Relaxed structures: In3AlAs2Sb2

In In3AlAs2Sb2, one Sb atom in 8 (next to 4 In) was replaced by P or Ge. All runs used one cell of 32 atoms, in which the atoms and the lattice relaxed.

In3AlAs2Sb2 (Pmm2), relaxed in r2SCAN+D3(BJ):
{"group": "Pmm2", "cell": {"a": 4.37, "b": 4.397, "c": 12.383}, "sites": [["Al", "1d", 0.5, 0.5, 0.7322], ["As", "1b", 0, 0.5, 0.6297], ["As", "1c", 0.5, 0, 0.3879], ["In", "1a", 0, 0, 0.5086], ["In", "1a", 0, 0, 0.9919], ["In", "1d", 0.5, 0.5, 0.2679], ["Sb", "1b", 0, 0.5, 0.1291], ["Sb", "1c", 0.5, 0, 0.8525]]}

In3AlAs2Sb2 (Pmm2), relaxed in HSE06:
{"group": "Pmm2", "cell": {"a": 4.389, "b": 4.412, "c": 12.453}, "sites": [["Al", "1c", 0.5, 0, 0.7329], ["As", "1a", 0, 0, 0.6296], ["As", "1d", 0.5, 0.5, 0.3875], ["In", "1b", 0, 0.5, 0.5083], ["In", "1b", 0, 0.5, 0.9921], ["In", "1c", 0.5, 0, 0.2673], ["Sb", "1a", 0, 0, 0.129], ["Sb", "1d", 0.5, 0.5, 0.8533]]}

In3AlAs2Sb2 (Pmm2), relaxed in LC-ωPBE+SOC:
{"group": "Pmm2", "cell": {"a": 4.31, "b": 4.322, "c": 12.222}, "sites": [["Al", "1d", 0.5, 0.5, 0.7327], ["As", "1b", 0, 0.5, 0.6281], ["As", "1c", 0.5, 0, 0.3871], ["In", "1a", 0, 0, 0.5073], ["In", "1a", 0, 0, 0.9929], ["In", "1d", 0.5, 0.5, 0.2673], ["Sb", "1b", 0, 0.5, 0.1296], ["Sb", "1c", 0.5, 0, 0.8549]]}

P substituting for Sb (next to 4 In) in In3AlAs2Sb2 (Pmm2), 1 in 8, relaxed in r2SCAN:
{"group": "Fmm2", "cell": {"a": 8.778, "b": 17.448, "c": 24.738}, "sites": [["Al", "8c", 0, 0.1233, 0.6176], ["Al", "8c", 0, 0.1253, 0.1164], ["As", "4a", 0, 0, 0.0649], ["As", "4a", 0, 0, 0.5647], ["As", "8c", 0, 0.2493, 0.5649], ["As", "16e", 0.2463, 0.1239, 0.4422], ["In", "8b", 0.25, 0.25, 0.0029], ["In", "8b", 0.25, 0.25, 0.2456], ["In", "8c", 0, 0.1171, 0.3786], ["In", "8c", 0, 0.1257, 0.8842], ["In", "8d", 0.234, 0, 0.2514], ["In", "8d", 0.2493, 0, 0.0039], ["P", "4a", 0, 0, 0.3149], ["Sb", "4a", 0, 0, 0.8146], ["Sb", "8c", 0, 0.2481, 0.3144], ["Sb", "16e", 0.2478, 0.1228, 0.178]]}

P substituting for Sb (next to 4 In) in In3AlAs2Sb2 (Pmm2), 1 in 8, relaxed in PBEsol:
{"group": "Fmm2", "cell": {"a": 8.755, "b": 17.372, "c": 24.636}, "sites": [["Al", "8c", 0, 0.1233, 0.6177], ["Al", "8c", 0, 0.1254, 0.1164], ["As", "4a", 0, 0, 0.0648], ["As", "4a", 0, 0, 0.5645], ["As", "8c", 0, 0.2492, 0.5648], ["As", "16e", 0.2462, 0.1239, 0.442], ["In", "8b", 0.25, 0.25, 0.0029], ["In", "8b", 0.25, 0.25, 0.2457], ["In", "8c", 0, 0.1171, 0.3786], ["In", "8c", 0, 0.1256, 0.8843], ["In", "8d", 0.2336, 0, 0.2518], ["In", "8d", 0.2493, 0, 0.0039], ["P", "4a", 0, 0, 0.315], ["Sb", "4a", 0, 0, 0.8145], ["Sb", "8c", 0, 0.2483, 0.3143], ["Sb", "16e", 0.2477, 0.1226, 0.1781]]}

P substituting for Sb (next to 4 In) in In3AlAs2Sb2 (Pmm2), 1 in 8, relaxed in HSE06:
{"group": "Fmm2", "cell": {"a": 8.766, "b": 17.438, "c": 24.743}, "sites": [["Al", "8c", 0, 0.1233, 0.8822], ["Al", "8c", 0, 0.1253, 0.3834], ["As", "4a", 0, 0, 0.4352], ["As", "4a", 0, 0, 0.9354], ["As", "8c", 0, 0.2493, 0.9351], ["As", "16e", 0.2464, 0.1239, 0.0579], ["In", "8b", 0.25, 0.25, 0.2544], ["In", "8b", 0.25, 0.25, 0.4972], ["In", "8c", 0, 0.1172, 0.1215], ["In", "8c", 0, 0.1257, 0.616], ["In", "8d", 0.234, 0, 0.2485], ["In", "8d", 0.2493, 0, 0.4962], ["P", "4a", 0, 0, 0.1851], ["Sb", "4a", 0, 0, 0.6855], ["Sb", "8c", 0, 0.2482, 0.1856], ["Sb", "16e", 0.2477, 0.1228, 0.3217]]}

P substituting for Sb (next to 4 In) in In3AlAs2Sb2 (Pmm2), 1 in 8, relaxed in LC-ωPBE+SOC:
{"group": "Fmm2", "cell": {"a": 8.591, "b": 17.131, "c": 24.29}, "sites": [["Al", "8c", 0, 0.1234, 0.6178], ["Al", "8c", 0, 0.1253, 0.1165], ["As", "4a", 0, 0, 0.0641], ["As", "4a", 0, 0, 0.564], ["As", "8c", 0, 0.2493, 0.5641], ["As", "16e", 0.2466, 0.1239, 0.4419], ["In", "8b", 0.25, 0.25, 0.0023], ["In", "8b", 0.25, 0.25, 0.2461], ["In", "8c", 0, 0.1171, 0.3787], ["In", "8c", 0, 0.1258, 0.8837], ["In", "8d", 0.2344, 0, 0.2517], ["In", "8d", 0.2495, 0, 0.0034], ["P", "4a", 0, 0, 0.3152], ["Sb", "4a", 0, 0, 0.8147], ["Sb", "8c", 0, 0.2479, 0.3147], ["Sb", "16e", 0.2477, 0.1229, 0.179]]}

Ge substituting for Sb (next to 4 In) in In3AlAs2Sb2 (Pmm2), 1 in 8, relaxed in r2SCAN:
{"group": "Fmm2", "cell": {"a": 8.799, "b": 17.301, "c": 25.047}, "sites": [["Al", "8c", 0, 0.1241, 0.8834], ["Al", "8c", 0, 0.1253, 0.3834], ["As", "4a", 0, 0, 0.4352], ["As", "4a", 0, 0, 0.9359], ["As", "8c", 0, 0.2496, 0.9352], ["As", "16e", 0.2476, 0.1249, 0.0572], ["Ge", "4a", 0, 0, 0.1857], ["In", "8b", 0.25, 0.25, 0.254], ["In", "8b", 0.25, 0.25, 0.496], ["In", "8c", 0, 0.117, 0.1192], ["In", "8c", 0, 0.1244, 0.6153], ["In", "8d", 0.2339, 0, 0.2493], ["In", "8d", 0.249, 0, 0.4961], ["Sb", "4a", 0, 0, 0.6872], ["Sb", "8c", 0, 0.2488, 0.1857], ["Sb", "16e", 0.2498, 0.1229, 0.323]]}

Ge substituting for Sb (next to 4 In) in In3AlAs2Sb2 (Pmm2), 1 in 8, relaxed in PBEsol:
{"group": "Fmm2", "cell": {"a": 8.768, "b": 17.229, "c": 24.932}, "sites": [["Al", "8c", 0, 0.1241, 0.8834], ["Al", "8c", 0, 0.1253, 0.3833], ["As", "4a", 0, 0, 0.4353], ["As", "4a", 0, 0, 0.9361], ["As", "8c", 0, 0.2496, 0.9353], ["As", "16e", 0.2475, 0.125, 0.0573], ["Ge", "4a", 0, 0, 0.1856], ["In", "8b", 0.25, 0.25, 0.254], ["In", "8b", 0.25, 0.25, 0.496], ["In", "8c", 0, 0.1172, 0.1192], ["In", "8c", 0, 0.1242, 0.6153], ["In", "8d", 0.2338, 0, 0.2492], ["In", "8d", 0.2488, 0, 0.4961], ["Sb", "4a", 0, 0, 0.6874], ["Sb", "8c", 0, 0.2489, 0.1857], ["Sb", "16e", 0.2499, 0.1227, 0.3228]]}

Ge substituting for Sb (next to 4 In) in In3AlAs2Sb2 (Pmm2), 1 in 8, relaxed in r2SCAN+D3(BJ):
{"group": "Fmm2", "cell": {"a": 8.757, "b": 17.21, "c": 24.923}, "sites": [["Al", "8c", 0, 0.1241, 0.8834], ["Al", "8c", 0, 0.1253, 0.3835], ["As", "4a", 0, 0, 0.4352], ["As", "4a", 0, 0, 0.9359], ["As", "8c", 0, 0.2496, 0.9352], ["As", "16e", 0.2475, 0.125, 0.0572], ["Ge", "4a", 0, 0, 0.1857], ["In", "8b", 0.25, 0.25, 0.254], ["In", "8b", 0.25, 0.25, 0.496], ["In", "8c", 0, 0.1169, 0.1192], ["In", "8c", 0, 0.1243, 0.6152], ["In", "8d", 0.2338, 0, 0.2493], ["In", "8d", 0.2489, 0, 0.4961], ["Sb", "4a", 0, 0, 0.6873], ["Sb", "8c", 0, 0.2488, 0.1857], ["Sb", "16e", 0.2499, 0.1228, 0.323]]}

Ge substituting for Sb (next to 4 In) in In3AlAs2Sb2 (Pmm2), 1 in 8, relaxed in HSE06:
{"group": "Fmm2", "cell": {"a": 8.805, "b": 17.304, "c": 25.0}, "sites": [["Al", "8c", 0, 0.1241, 0.8831], ["Al", "8c", 0, 0.1253, 0.3832], ["As", "4a", 0, 0, 0.4353], ["As", "4a", 0, 0, 0.9359], ["As", "8c", 0, 0.2496, 0.9353], ["As", "16e", 0.2477, 0.125, 0.0574], ["Ge", "4a", 0, 0, 0.1855], ["In", "8b", 0.25, 0.25, 0.2538], ["In", "8b", 0.25, 0.25, 0.496], ["In", "8c", 0, 0.1175, 0.1193], ["In", "8c", 0, 0.1243, 0.6155], ["In", "8d", 0.2341, 0, 0.2493], ["In", "8d", 0.249, 0, 0.4962], ["Sb", "4a", 0, 0, 0.6872], ["Sb", "8c", 0, 0.249, 0.1858], ["Sb", "16e", 0.2499, 0.123, 0.3228]]}
